ScGa2AlN4 (P-42m)

ScGa2AlN4 was modelled from InGa2AlN4 (P-42m; itself made from Ga3AlN4 by substitution) by replacing In by Sc.

The geometry is from PBEsol (Quantum ESPRESSO, 50 Ry cutoff) under symmetry constraints. Single-point runs followed with SCAN (VASP). Values from the machine-learned potential PET-MAD-S 1.6 and PBE+rVV10L (VASP) follow a separate relaxation.

Computing times, on virtual CPUs of a shared server
Method | k-points | One run
PBEsol (Quantum ESPRESSO) | 8×8×8 | 3 min on 2 CPUs
PBE+rVV10L (VASP) | 8×8×8 | not given
SCAN (VASP) | 8×8×8 | not given
PET-MAD-S 1.6 | n/a | under 1 s on 1 CPU
One run is the wall time to compute the 8-atom cell from scratch, at fixed geometry with those k-points, plus any analysis of its bands, orbitals and charges, which differs between methods.

The crystal is tetragonal (P-42m). Its primitive cell in fractional coordinates:
a, b, c = 4.579, 4.579, 4.516 Å; α, β, γ = 90°, 90°, 90°
N 0.7634 0.7634 0.7475
N 0.7634 0.2366 0.2525
N 0.2366 0.2366 0.7475
N 0.2366 0.7634 0.2525
Al 0 0 0
Ga 0.5 0 0.5
Ga 0 0.5 0.5
Sc 0.5 0.5 0

Sc has 4 N at 2.05 Å; Al has 4 N at 1.91 Å; Ga has 4 N at 1.97 Å.

At 0 K, PBEsol finds no imaginary vibration at the zone centre.

Property | Method and value
Band gap (eV) | PBEsol gives 2.53, SCAN gives 2.95, PBE+rVV10L gives 2.40
Formation energy (eV/atom) | PBEsol gives −1.037, PET-MAD-S 1.6 gives −1.153, PBE+rVV10L gives −0.987
Volume per atom (Å³) | PBEsol gives 11.84, PET-MAD-S 1.6 gives 11.88, PBE+rVV10L gives 12.09
Bulk modulus (GPa) | PBEsol gives 175, PET-MAD-S 1.6 gives 179
Harmonic-mean electron mass (m_e) | PBEsol gives 0.270, SCAN gives 0.270
Harmonic-mean hole mass (m_e) | PBEsol gives 1.62, SCAN gives 1.58

In PBEsol the gap is indirect; the valence edge is mainly N p; the conduction edge is mainly N s and Ga s.